Relaxed structures: Fe3Pt2Ni

Hydrostatic pressure was applied to Fe3Pt2Ni. The atoms and the lattice relaxed at each pressure.

Fe3Pt2Ni (C2/m), spin-polarized, relaxed in PBEsol:
{"group": "C2/m", "cell": {"a": 12.89, "b": 2.641, "c": 4.502, "beta": 95.78}, "sites": [["Fe", "2a", 0, 0, 0], ["Fe", "4i", 0.159, 0, 0.3783], ["Ni", "2d", 0, 0.5, 0.5], ["Pt", "4i", 0.1621, 0.5, 0.8748]]}

Fe3Pt2Ni (C2/m), spin-polarized, relaxed in HSE06:
{"group": "C2/m", "cell": {"a": 13.317, "b": 2.774, "c": 4.447, "beta": 93.77}, "sites": [["Fe", "2a", 0, 0, 0], ["Fe", "4i", 0.1555, 0, 0.3707], ["Ni", "2d", 0, 0.5, 0.5], ["Pt", "4i", 0.1638, 0.5, 0.8678]]}

Fe3Pt2Ni (C2/m), at 3 GPa, spin-polarized, relaxed in PBEsol:
{"group": "C2/m", "cell": {"a": 12.833, "b": 2.629, "c": 4.484, "beta": 95.82}, "sites": [["Fe", "2a", 0, 0, 0], ["Fe", "4i", 0.1592, 0, 0.3788], ["Ni", "2d", 0, 0.5, 0.5], ["Pt", "4i", 0.162, 0.5, 0.8752]]}

Fe3Pt2Ni (C2/m), at 3 GPa, spin-polarized, relaxed in r2SCAN:
{"group": "C2/m", "cell": {"a": 12.998, "b": 2.673, "c": 4.503, "beta": 94.83}, "sites": [["Fe", "2a", 0, 0, 0], ["Fe", "4i", 0.1565, 0, 0.3691], ["Ni", "2d", 0, 0.5, 0.5], ["Pt", "4i", 0.163, 0.5, 0.866]]}

Fe3Pt2Ni (C2/m), at 3 GPa, spin-polarized, relaxed in HSE06:
{"group": "C2/m", "cell": {"a": 13.212, "b": 2.689, "c": 4.537, "beta": 94.47}, "sites": [["Fe", "2a", 0, 0, 0], ["Fe", "4i", 0.1567, 0, 0.3652], ["Ni", "2d", 0, 0.5, 0.5], ["Pt", "4i", 0.1647, 0.5, 0.8614]]}

Fe3Pt2Ni (C2/m), at 6 GPa, spin-polarized, relaxed in PBEsol:
{"group": "C2/m", "cell": {"a": 12.78, "b": 2.619, "c": 4.465, "beta": 95.85}, "sites": [["Fe", "2a", 0, 0, 0], ["Fe", "4i", 0.1594, 0, 0.3794], ["Ni", "2d", 0, 0.5, 0.5], ["Pt", "4i", 0.162, 0.5, 0.8757]]}

Fe3Pt2Ni (C2/m), at 6 GPa, spin-polarized, relaxed in r2SCAN:
{"group": "C2/m", "cell": {"a": 12.94, "b": 2.66, "c": 4.487, "beta": 94.92}, "sites": [["Fe", "2a", 0, 0, 0], ["Fe", "4i", 0.1567, 0, 0.3698], ["Ni", "2d", 0, 0.5, 0.5], ["Pt", "4i", 0.163, 0.5, 0.8665]]}

Fe3Pt2Ni (C2/m), at 6 GPa, spin-polarized, relaxed in HSE06:
{"group": "C2/m", "cell": {"a": 13.128, "b": 2.672, "c": 4.523, "beta": 94.49}, "sites": [["Fe", "2a", 0, 0, 0], ["Fe", "4i", 0.1566, 0, 0.3648], ["Ni", "2d", 0, 0.5, 0.5], ["Pt", "4i", 0.1648, 0.5, 0.8609]]}

Fe3Pt2Ni (C2/m), at 9 GPa, spin-polarized, relaxed in PBEsol:
{"group": "C2/m", "cell": {"a": 12.728, "b": 2.609, "c": 4.448, "beta": 95.88}, "sites": [["Fe", "2a", 0, 0, 0], ["Fe", "4i", 0.1596, 0, 0.3798], ["Ni", "2d", 0, 0.5, 0.5], ["Pt", "4i", 0.162, 0.5, 0.876]]}

Fe3Pt2Ni (C2/m), at 9 GPa, spin-polarized, relaxed in r2SCAN:
{"group": "C2/m", "cell": {"a": 12.884, "b": 2.647, "c": 4.471, "beta": 94.99}, "sites": [["Fe", "2a", 0, 0, 0], ["Fe", "4i", 0.1569, 0, 0.3703], ["Ni", "2d", 0, 0.5, 0.5], ["Pt", "4i", 0.163, 0.5, 0.8668]]}

Fe3Pt2Ni (C2/m), at 9 GPa, spin-polarized, relaxed in HSE06:
{"group": "C2/m", "cell": {"a": 13.053, "b": 2.659, "c": 4.507, "beta": 94.56}, "sites": [["Fe", "2a", 0, 0, 0], ["Fe", "4i", 0.1565, 0, 0.3648], ["Ni", "2d", 0, 0.5, 0.5], ["Pt", "4i", 0.1648, 0.5, 0.8607]]}
